Relaxed structures: CaZrO3

In CaZrO3, a fraction x of the O atoms was replaced by S. Every composition used one cell of 20 atoms with 12 of these sites, and the atoms and the lattice relaxed.

CaZrS3 (Pnma), relaxed in PBE (VASP):
{"group": "Pnma", "cell": {"a": 7.07, "b": 9.645, "c": 6.577}, "sites": [["Ca", "4c", 0.0923, 0.75, 0.9669], ["S", "4c", 0.0337, 0.25, 0.624], ["S", "8d", 0.1908, 0.0634, 0.1837], ["Zr", "4b", 0, 0, 0.5]]}
